Tetragonal TiVF6 from first principles

TiVF6 was modelled from ZrVF6 (Fm-3m) by replacing Zr by Ti.

How was it computed?
We optimised the atoms and lattice with plane-wave r2SCAN in VASP, keeping the symmetry. We then ran PBEsol+U (Quantum ESPRESSO; U = 2 eV on Ti 3d and 3.75 eV on V 3d with atomic projectors) on the result. For comparison we relaxed it with PBEsol (VASP).

Computing times, on virtual CPUs of a shared Intel Xeon server
Method | k-points | One run
r2SCAN (VASP) | 5×5×3 | not given
r2SCAN (GPAW) | 5×5×3 | 6.3 min on 8 CPUs
PBEsol (VASP) | 5×5×3 | not given
PBEsol+U (Quantum ESPRESSO) | 5×5×3 | not given
rSCAN (VASP) | 5×5×3 | not given
One run is the wall time to compute the 16-atom cell from scratch, at fixed geometry with those k-points, plus any analysis of its bands, orbitals and charges, which differs between methods.

To within 0.02 Å, the relaxed crystal has the higher symmetry Fm-3m. In a test of crystals so near a higher symmetry, about one in twenty had stopped over 1 meV per atom short of its minimum. Bulk TiVF6 was computed with one antiparallel order, which can lower its symmetry. At its relaxed geometry under PBEsol, the parallel order ends about 30 meV per magnetic atom higher, and no other order was tried.

What does the calculation predict?
Method | Band gap (eV) | Formation energy (eV/atom) | Volume per atom (Å³)
r2SCAN | 0.50 | −3.519 | 14.82
PBEsol | 0.34 | −3.152 | 14.49
PBEsol+U | 0.98 | n/a | n/a

In r2SCAN the gap is indirect; the valence edge is mainly V d; the conduction edge is mainly Ti d. Local-orbital PBEsol in the program CP2K has no result, as it didn't converge within the allowed steps.

What is known of its stability?
At 0 K, the machine-learned potential PET-OMat-S finds no imaginary vibration in a supercell of 64 atoms.

Where are the atoms?
The crystal is tetragonal (I4/mmm). Its 16-atom cell in fractional coordinates:
a, b, c = 5.513, 5.513, 7.804 Å; α, β, γ = 90°, 90°, 90°
F 0.2566 0.7434 0.5
F 0.2566 0.2566 0.5
F 0.7434 0.2566 0.5
F 0 0 0.7567
F 0 0 0.2433
F 0.7434 0.7434 0.5
F 0.7566 0.2434 0
F 0.7566 0.7566 0
F 0.2434 0.7566 0
F 0.5 0.5 0.2567
F 0.5 0.5 0.7433
F 0.2434 0.2434 0
V 0 0 0.5
V 0.5 0.5 0
Ti 0 0 0
Ti 0.5 0.5 0.5